Relaxed structures: ScBN2

Films of ScBN2 with (001) faces were cut to different thicknesses. Each has the bulk's composition, and bare surfaces. Indices refer to the conventional cell of the ordered crystal (C2/m). The in-plane lattice was held at the bulk's, and all atoms relaxed.

ScBN2 (C2/m), relaxed in r2SCAN (VASP):
{"group": "C2/m", "cell": {"a": 11.149, "b": 2.701, "c": 5.48, "beta": 115.75}, "sites": [["B", "4i", 0.1318, 0, 0.2156], ["N", "4i", 0.0387, 0, 0.3265], ["N", "4i", 0.1917, 0.5, 0.175], ["Sc", "4i", 0.1224, 0.5, 0.7043]]}

ScBN2 (C2/m), relaxed in PBEsol (VASP):
{"group": "C2/m", "cell": {"a": 11.148, "b": 2.688, "c": 5.374, "beta": 116.04}, "sites": [["B", "4i", 0.1295, 0, 0.2083], ["N", "4i", 0.035, 0, 0.3195], ["N", "4i", 0.1916, 0.5, 0.1762], ["Sc", "4i", 0.1249, 0.5, 0.6999]]}

The (001) surface of ScBN2 (C2/m), 4.9 Å film, relaxed in r2SCAN (VASP):
8
Lattice="2.7009 0 0 -1.3504 5.5747 0 0 0 16.1652" pbc="T T F"
B 0 0.796 6.649
N 1.35 1.568 6.672
N 1.35 4.993 7.021
Sc 0 3.269 7.354
Sc 0 5.508 8.812
N 1.35 3.784 9.145
N 0 1.634 9.493
B 1.35 2.406 9.516

The (001) surface of ScBN2 (C2/m), 4.9 Å film, relaxed in PBEsol (VASP):
8
Lattice="2.6877 0 0 -1.3438 5.5742 0 0 0 16.1652" pbc="T T F"
B 0 0.77 6.665
N 1.344 1.532 6.707
N 1.344 4.954 7.01
Sc 0 3.235 7.386
Sc 0 5.542 8.779
N 1.344 3.822 9.155
N 0 1.67 9.458
B 1.344 2.432 9.5

The (001) surface of ScBN2 (C2/m), 9.8 Å film, relaxed in r2SCAN (VASP):
16
Lattice="2.7009 0 0 -1.3504 5.5747 0 0 0 21.0441" pbc="T T F"
B 0 0.716 6.899
N 1.35 1.492 6.96
N 1.35 4.906 7.253
Sc 0 3.196 7.668
Sc 0 5.522 9.02
N 1.35 3.702 9.409
N 0 1.501 9.744
B 1.35 2.311 10.08
B 1.35 4.094 10.964
N 0 4.904 11.3
N 1.35 2.703 11.635
Sc 0 0.883 12.024
Sc 0 3.209 13.376
N 1.35 1.498 13.791
B 1.35 0.114 14.145
N 1.35 4.913 14.084

The (001) surface of ScBN2 (C2/m), 9.8 Å film, relaxed in PBEsol (VASP):
16
Lattice="2.6877 0 0 -1.3438 5.5742 0 0 0 21.0441" pbc="T T F"
B 0 0.697 6.93
N 1.344 1.464 7
N 1.344 4.876 7.26
Sc 0 3.159 7.709
Sc 0 5.517 9.025
N 1.344 3.708 9.415
N 0 1.507 9.742
B 1.344 2.304 10.082
B 1.344 4.1 10.962
N 0 4.898 11.302
N 1.344 2.696 11.63
Sc 0 0.887 12.019
Sc 0 3.245 13.335
N 1.344 1.528 13.784
N 1.344 4.94 14.044
B 1.344 0.133 14.114

The (001) surface of ScBN2 (C2/m), 14.6 Å film, relaxed in r2SCAN (VASP):
24
Lattice="2.7009 0 0 -1.3504 5.5747 0 0 0 25.9229" pbc="T T F"
N 1.35 1.638 6.6
B 0 0.865 6.665
N 1.35 5.071 7.079
Sc 0 3.345 7.184
N 1.35 3.565 8.985
Sc 0 5.299 8.995
B 1.35 2.247 9.49
N 0 1.473 9.638
N 0 4.927 11.359
B 1.35 4.157 11.541
Sc 0 1.115 11.975
N 1.35 2.853 12.093
N 1.35 1.18 13.83
Sc 0 2.917 13.948
B 0 5.45 14.382
N 1.35 4.68 14.564
N 0 2.559 16.285
B 1.35 1.786 16.433
N 1.35 0.468 16.938
Sc 1.35 4.308 16.928
Sc 0 0.688 18.739
N 0 4.536 18.844
N 1.35 2.395 19.323
B 0 3.168 19.258

The (001) surface of ScBN2 (C2/m), 14.6 Å film, relaxed in PBEsol (VASP):
24
Lattice="2.6877 0 0 -1.3438 5.5742 0 0 0 25.9229" pbc="T T F"
B 0 0.787 6.815
N 1.344 1.553 6.793
N 1.344 4.976 7.173
Sc 0 3.252 7.378
N 1.344 3.579 9.135
Sc 0 5.323 9.06
B 1.344 2.247 9.636
N 0 1.471 9.725
N 0 4.915 11.399
B 1.344 4.139 11.521
Sc 0 1.066 12.021
N 1.344 2.823 12.076
N 1.344 1.209 13.847
Sc 0 2.967 13.902
B 0 5.467 14.402
N 1.344 4.691 14.523
N 0 2.561 16.198
B 1.344 1.786 16.286
N 1.344 0.453 16.788
Sc 1.344 4.283 16.863
Sc 0 0.78 18.545
N 0 4.63 18.75
N 1.344 2.48 19.13
B 0 3.245 19.107
